Relaxed structures: Ga4NP2As

In Ga4NP2As, one As atom in 4 was replaced by Si, S or Se. All runs used one cell of 32 atoms, in which the atoms and the lattice relaxed.

Ga4NP2As (P-4m2), relaxed in r2SCAN+D4:
{"group": "P-4m2", "cell": {"a": 3.731, "c": 10.365}, "sites": [["As", "1c", 0.5, 0.5, 0.5], ["Ga", "2g", 0, 0.5, 0.0907], ["Ga", "2g", 0, 0.5, 0.6435], ["N", "1b", 0.5, 0.5, 0], ["P", "2e", 0, 0, 0.224]]}

Ga4NP2As (P-4m2), relaxed in HSE06:
{"group": "P-4m2", "cell": {"a": 3.747, "c": 10.447}, "sites": [["As", "1c", 0.5, 0.5, 0.5], ["Ga", "2g", 0, 0.5, 0.0903], ["Ga", "2g", 0, 0.5, 0.6435], ["N", "1b", 0.5, 0.5, 0], ["P", "2e", 0, 0, 0.2237]]}

Si substituting for As in Ga4NP2As (P-4m2), 1 in 4, spin-polarized, relaxed in r2SCAN:
{"group": "I-4m2", "cell": {"a": 7.436, "c": 21.067}, "sites": [["As", "2d", 0, 0.5, 0.75], ["As", "4e", 0, 0, 0.2503], ["Ga", "8i", 0, 0.2492, 0.0459], ["Ga", "8i", 0, 0.25, 0.8215], ["Ga", "8i", 0, 0.2508, 0.545], ["Ga", "8i", 0, 0.2565, 0.3226], ["N", "2a", 0, 0, 0], ["N", "2b", 0, 0, 0.5], ["N", "4f", 0, 0.5, 0.0007], ["P", "16j", 0.2489, 0.2505, 0.612], ["Si", "2c", 0, 0.5, 0.25]]}

Si substituting for As in Ga4NP2As (P-4m2), 1 in 4, spin-polarized, relaxed in PBEsol:
{"group": "I-4m2", "cell": {"a": 7.416, "c": 21.065}, "sites": [["As", "2d", 0, 0.5, 0.75], ["As", "4e", 0, 0, 0.2505], ["Ga", "8i", 0, 0.2491, 0.0456], ["Ga", "8i", 0, 0.2499, 0.8216], ["Ga", "8i", 0, 0.2509, 0.5446], ["Ga", "8i", 0, 0.2566, 0.3229], ["N", "2a", 0, 0, 0], ["N", "2b", 0, 0, 0.5], ["N", "4f", 0, 0.5, 0.0008], ["P", "16j", 0.2488, 0.2506, 0.6119], ["Si", "2c", 0, 0.5, 0.25]]}

Si substituting for As in Ga4NP2As (P-4m2), 1 in 4, spin-polarized, relaxed in r2SCAN+D4:
{"group": "I-4m2", "cell": {"a": 7.408, "c": 20.977}, "sites": [["As", "2d", 0, 0.5, 0.75], ["As", "4e", 0, 0, 0.2504], ["Ga", "8i", 0, 0.2492, 0.0458], ["Ga", "8i", 0, 0.2499, 0.8215], ["Ga", "8i", 0, 0.2508, 0.5448], ["Ga", "8i", 0, 0.2565, 0.3227], ["N", "2a", 0, 0, 0], ["N", "2b", 0, 0, 0.5], ["N", "4f", 0, 0.5, 0.0008], ["P", "16j", 0.2488, 0.2505, 0.6119], ["Si", "2c", 0, 0.5, 0.25]]}

S substituting for As in Ga4NP2As (P-4m2), 1 in 4, relaxed in r2SCAN:
{"group": "I-4m2", "cell": {"a": 7.469, "c": 20.92}, "sites": [["As", "2d", 0, 0.5, 0.75], ["As", "4e", 0, 0, 0.2489], ["Ga", "8i", 0, 0.2472, 0.3225], ["Ga", "8i", 0, 0.2475, 0.5453], ["Ga", "8i", 0, 0.251, 0.0439], ["Ga", "8i", 0, 0.2517, 0.8221], ["N", "2a", 0, 0, 0], ["N", "2b", 0, 0, 0.5], ["N", "4f", 0, 0.5, 0.5014], ["P", "16j", 0.2478, 0.2502, 0.1124], ["S", "2c", 0, 0.5, 0.25]]}

S substituting for As in Ga4NP2As (P-4m2), 1 in 4, relaxed in PBEsol:
{"group": "I-4m2", "cell": {"a": 7.46, "c": 20.854}, "sites": [["As", "2d", 0, 0.5, 0.75], ["As", "4e", 0, 0, 0.2487], ["Ga", "8i", 0, 0.2473, 0.5451], ["Ga", "8i", 0, 0.2478, 0.3225], ["Ga", "8i", 0, 0.2511, 0.0434], ["Ga", "8i", 0, 0.2519, 0.8224], ["N", "2a", 0, 0, 0], ["N", "2b", 0, 0, 0.5], ["N", "4f", 0, 0.5, 0.5016], ["P", "16j", 0.2476, 0.2503, 0.1121], ["S", "2c", 0, 0.5, 0.25]]}

S substituting for As in Ga4NP2As (P-4m2), 1 in 4, relaxed in r2SCAN+D4:
{"group": "I-4m2", "cell": {"a": 7.441, "c": 20.825}, "sites": [["As", "2d", 0, 0.5, 0.75], ["As", "4e", 0, 0, 0.2489], ["Ga", "8i", 0, 0.2474, 0.3225], ["Ga", "8i", 0, 0.2474, 0.5452], ["Ga", "8i", 0, 0.2511, 0.0437], ["Ga", "8i", 0, 0.2517, 0.8222], ["N", "2a", 0, 0, 0], ["N", "2b", 0, 0, 0.5], ["N", "4f", 0, 0.5, 0.5015], ["P", "16j", 0.2477, 0.2503, 0.1123], ["S", "2c", 0, 0.5, 0.25]]}

S substituting for As in Ga4NP2As (P-4m2), 1 in 4, relaxed in HSE06:
{"group": "I-4m2", "cell": {"a": 7.467, "c": 21.003}, "sites": [["As", "2d", 0, 0.5, 0.75], ["As", "4e", 0, 0, 0.2489], ["Ga", "8i", 0, 0.2475, 0.5457], ["Ga", "8i", 0, 0.2475, 0.3224], ["Ga", "8i", 0, 0.2511, 0.0433], ["Ga", "8i", 0, 0.2518, 0.8222], ["N", "2a", 0, 0, 0], ["N", "2b", 0, 0, 0.5], ["N", "4f", 0, 0.5, 0.5018], ["P", "16j", 0.247, 0.2504, 0.1123], ["S", "2c", 0, 0.5, 0.25]]}

Se substituting for As in Ga4NP2As (P-4m2), 1 in 4, relaxed in r2SCAN:
{"group": "I-4m2", "cell": {"a": 7.494, "c": 20.967}, "sites": [["As", "2d", 0, 0.5, 0.75], ["As", "4e", 0, 0, 0.2491], ["Ga", "8i", 0, 0.2404, 0.325], ["Ga", "8i", 0, 0.2495, 0.5442], ["Ga", "8i", 0, 0.2504, 0.0442], ["Ga", "8i", 0, 0.2519, 0.8219], ["N", "2a", 0, 0, 0], ["N", "2b", 0, 0, 0.5], ["N", "4f", 0, 0.5, 0.5002], ["P", "16j", 0.2483, 0.2493, 0.8884], ["Se", "2c", 0, 0.5, 0.25]]}

Se substituting for As in Ga4NP2As (P-4m2), 1 in 4, relaxed in PBEsol:
{"group": "I-4m2", "cell": {"a": 7.483, "c": 20.909}, "sites": [["As", "2d", 0, 0.5, 0.75], ["As", "4e", 0, 0, 0.2489], ["Ga", "8i", 0, 0.2406, 0.325], ["Ga", "8i", 0, 0.2493, 0.5441], ["Ga", "8i", 0, 0.2505, 0.0437], ["Ga", "8i", 0, 0.2521, 0.8222], ["N", "2a", 0, 0, 0], ["N", "2b", 0, 0, 0.5], ["N", "4f", 0, 0.5, 0.5004], ["P", "16j", 0.2483, 0.2491, 0.8887], ["Se", "2c", 0, 0.5, 0.25]]}

Se substituting for As in Ga4NP2As (P-4m2), 1 in 4, relaxed in r2SCAN+D4:
{"group": "I-4m2", "cell": {"a": 7.467, "c": 20.872}, "sites": [["As", "2d", 0, 0.5, 0.75], ["As", "4e", 0, 0, 0.2491], ["Ga", "8i", 0, 0.2405, 0.325], ["Ga", "8i", 0, 0.2494, 0.5441], ["Ga", "8i", 0, 0.2505, 0.044], ["Ga", "8i", 0, 0.252, 0.822], ["N", "2a", 0, 0, 0], ["N", "2b", 0, 0, 0.5], ["N", "4f", 0, 0.5, 0.5003], ["P", "16j", 0.2484, 0.2492, 0.8885], ["Se", "2c", 0, 0.5, 0.25]]}

Se substituting for As in Ga4NP2As (P-4m2), 1 in 4, relaxed in HSE06:
{"group": "I-4m2", "cell": {"a": 7.49, "c": 21.06}, "sites": [["As", "2d", 0, 0.5, 0.75], ["As", "4e", 0, 0, 0.2491], ["Ga", "8i", 0, 0.2406, 0.3248], ["Ga", "8i", 0, 0.2494, 0.5446], ["Ga", "8i", 0, 0.2506, 0.0436], ["Ga", "8i", 0, 0.252, 0.822], ["N", "2a", 0, 0, 0], ["N", "2b", 0, 0, 0.5], ["N", "4f", 0, 0.5, 0.5007], ["P", "16j", 0.2486, 0.2486, 0.8884], ["Se", "2c", 0, 0.5, 0.25]]}
